Relaxed structures: MnFe2Ni3

The amount of Au in MnFe2Ni3 was varied, by putting it in place of one Ni atom (site 4 of 4) in cells of 24 and 12 atoms. In each cell the atoms and the lattice relaxed.

Au substituting for Ni (site 4 of 4) in MnFe2Ni3 (P4/mmm), 8.33% Au, spin-polarized, relaxed in PBEsol:
{"group": "I4/mmm", "cell": {"a": 3.517, "c": 42.91}, "sites": [["Au", "2b", 0, 0, 0.5], ["Fe", "8g", 0, 0.5, 0.1274], ["Fe", "8g", 0, 0.5, 0.2091], ["Mn", "8g", 0, 0.5, 0.0457], ["Ni", "2a", 0, 0, 0], ["Ni", "4e", 0, 0, 0.0864], ["Ni", "4e", 0, 0, 0.1683], ["Ni", "4e", 0, 0, 0.25], ["Ni", "4e", 0, 0, 0.3317], ["Ni", "4e", 0, 0, 0.4136]]}

Au substituting for Ni (site 4 of 4) in MnFe2Ni3 (P4/mmm), 16.7% Au, spin-polarized, relaxed in PBEsol:
12
Lattice="2.5753 0 0 0 2.5753 0 0 0 21.1847" pbc="T T T"
Ni 1.288 1.288 0
Fe 0 0 1.688
Ni 1.288 1.288 3.379
Fe 0 0 5.068
Ni 1.288 1.288 6.749
Mn 0 0 8.457
Au 1.288 1.288 10.592
Mn 0 0 12.727
Ni 1.288 1.288 14.436
Fe 0 0 16.117
Ni 1.288 1.288 17.806
Fe 0 0 19.496
